Relaxed structures: In2AlSb3

One point defect at a time was put into In2AlSb3: Sb vacancy (next to 3 Al and 1 In); F interstitial. The perfect cell has 24 atoms. Its lattice was held, and the atoms relaxed.

A neutral Sb vacancy (next to 3 Al and 1 In) in In2AlSb3 (P3m1), 24-atom cell, relaxed in PBEsol (VASP):
{"group": "P3m1", "cell": {"a": 9.053, "c": 11.081}, "sites": [["Al", "1b", "1/3", "2/3", 0.0058], ["Al", "3d", 0.3363, 0.1682, 0.9799], ["In", "1a", 0, 0, 0.7984], ["In", "1c", "2/3", "1/3", 0.3161], ["In", "3d", 0.0132, 0.5066, 0.6553], ["In", "3d", 0.1618, 0.3236, 0.3368], ["Sb", "1b", "1/3", "2/3", 0.2538], ["Sb", "1c", "2/3", "1/3", 0.5764], ["Sb", "3d", 0.0063, 0.5031, 0.9153], ["Sb", "3d", 0.1457, 0.2914, 0.5954], ["Sb", "3d", 0.3269, 0.1635, 0.2247]]}

A neutral F interstitial in In2AlSb3 (P3m1), 24-atom cell, relaxed in PBEsol (VASP):
{"group": "P3m1", "cell": {"a": 9.053, "c": 11.081}, "sites": [["Al", "1b", "1/3", "2/3", 0.9461], ["Al", "3d", 0.3309, 0.1654, 0.0053], ["F", "1b", "1/3", "2/3", 0.7871], ["In", "1a", 0, 0, 0.667], ["In", "1c", "2/3", "1/3", 0.3261], ["In", "3d", 0.1741, 0.3482, 0.3309], ["In", "3d", 0.5018, 0.0036, 0.6803], ["Sb", "1a", 0, 0, 0.9247], ["Sb", "1b", "1/3", "2/3", 0.2129], ["Sb", "1c", "2/3", "1/3", 0.5788], ["Sb", "3d", 0.169, 0.338, 0.5843], ["Sb", "3d", 0.3275, 0.1638, 0.2455], ["Sb", "3d", 0.5061, 0.0121, 0.9354]]}
